Relaxed structures: Mo2Se3Te

In Mo2Se3Te, one Mo atom in 8 (next to 3 Se and 3 Te) was replaced by Sc or In. All runs used one cell of 24 atoms, in which the atoms and the lattice relaxed.

Mo2Se3Te (P3m1), relaxed in r2SCAN+D3(BJ) (VASP):
{"group": "P3m1", "cell": {"a": 3.358, "c": 13.267}, "sites": [["Mo", "1b", "1/3", "2/3", 0.7452], ["Mo", "1c", "2/3", "1/3", 0.2613], ["Se", "1b", "1/3", "2/3", 0.3836], ["Se", "1c", "2/3", "1/3", 0.6216], ["Se", "1c", "2/3", "1/3", 0.8687], ["Te", "1b", "1/3", "2/3", 0.1197]]}

Sc substituting for Mo (next to 3 Se and 3 Te) in Mo2Se3Te (P3m1), 1 in 8, relaxed in r2SCAN+D3(BJ) (VASP):
{"group": "P3m1", "cell": {"a": 6.762, "c": 13.279}, "sites": [["Mo", "1b", "1/3", "2/3", 0.2573], ["Mo", "3d", 0.3335, 0.1668, 0.257], ["Mo", "3d", 0.5037, 0.0073, 0.7366], ["Sc", "1a", 0, 0, 0.7253], ["Se", "1a", 0, 0, 0.1342], ["Se", "1a", 0, 0, 0.3796], ["Se", "1b", "1/3", "2/3", 0.6213], ["Se", "3d", 0.0004, 0.5002, 0.1341], ["Se", "3d", 0.3446, 0.1723, 0.6095], ["Se", "3d", 0.5001, 0.0002, 0.3799], ["Te", "1b", "1/3", "2/3", 0.8746], ["Te", "3d", 0.3396, 0.1698, 0.8854]]}

Sc substituting for Mo (next to 3 Se and 3 Te) in Mo2Se3Te (P3m1), 1 in 8, relaxed in PBE+D3(BJ) (VASP):
{"group": "P3m1", "cell": {"a": 6.697, "c": 12.991}, "sites": [["Mo", "1b", "1/3", "2/3", 0.2564], ["Mo", "3d", 0.3337, 0.1668, 0.2561], ["Mo", "3d", 0.5032, 0.0065, 0.7372], ["Sc", "1a", 0, 0, 0.7267], ["Se", "1a", 0, 0, 0.1292], ["Se", "1a", 0, 0, 0.3828], ["Se", "1b", "1/3", "2/3", 0.6174], ["Se", "3d", 0.0006, 0.5003, 0.1289], ["Se", "3d", 0.3439, 0.172, 0.6059], ["Se", "3d", 0.5002, 0.0003, 0.3833], ["Te", "1b", "1/3", "2/3", 0.8803], ["Te", "3d", 0.3384, 0.1692, 0.891]]}

In substituting for Mo (next to 3 Se and 3 Te) in Mo2Se3Te (P3m1), 1 in 8, spin-polarized, relaxed in r2SCAN+D3(BJ) (VASP):
{"group": "P3m1", "cell": {"a": 6.786, "c": 13.336}, "sites": [["In", "1a", 0, 0, 0.7222], ["Mo", "1b", "1/3", "2/3", 0.2557], ["Mo", "3d", 0.3335, 0.1668, 0.256], ["Mo", "3d", 0.5023, 0.0046, 0.739], ["Se", "1a", 0, 0, 0.1342], ["Se", "1a", 0, 0, 0.3782], ["Se", "1b", "1/3", "2/3", 0.6226], ["Se", "3d", 0.0002, 0.5001, 0.1338], ["Se", "3d", 0.0005, 0.5003, 0.378], ["Se", "3d", 0.3604, 0.1802, 0.6089], ["Te", "1b", "1/3", "2/3", 0.8767], ["Te", "3d", 0.3464, 0.1732, 0.8876]]}

In substituting for Mo (next to 3 Se and 3 Te) in Mo2Se3Te (P3m1), 1 in 8, spin-polarized, relaxed in PBE+D3(BJ) (VASP):
{"group": "P3m1", "cell": {"a": 6.693, "c": 13.155}, "sites": [["In", "1a", 0, 0, 0.7222], ["Mo", "1b", "1/3", "2/3", 0.2542], ["Mo", "3d", 0.3337, 0.1668, 0.2548], ["Mo", "3d", 0.5021, 0.0043, 0.7406], ["Se", "1a", 0, 0, 0.1297], ["Se", "1a", 0, 0, 0.3806], ["Se", "1b", "1/3", "2/3", 0.6205], ["Se", "3d", 0.0002, 0.5001, 0.129], ["Se", "3d", 0.0012, 0.5006, 0.3803], ["Se", "3d", 0.3661, 0.183, 0.6041], ["Te", "1b", "1/3", "2/3", 0.8826], ["Te", "3d", 0.3442, 0.1721, 0.8946]]}
